Relaxed structures: SnGe

Hydrostatic pressure was applied to SnGe. The atoms and the lattice relaxed at each pressure.

SnGe (F-43m), at 1 GPa, relaxed in PBEsol (GPAW):
{"group": "F-43m", "cell": {"a": 6.073}, "sites": [["Ge", "4d", 0.25, 0.25, 0.75], ["Sn", "4a", 0, 0, 0]]}

SnGe (F-43m), at 2 GPa, relaxed in PBEsol (GPAW):
{"group": "F-43m", "cell": {"a": 6.039}, "sites": [["Ge", "4d", 0.25, 0.25, 0.75], ["Sn", "4a", 0, 0, 0]]}

SnGe (F-43m), at 4 GPa, relaxed in PBEsol (GPAW):
{"group": "F-43m", "cell": {"a": 5.979}, "sites": [["Ge", "4d", 0.25, 0.25, 0.75], ["Sn", "4a", 0, 0, 0]]}
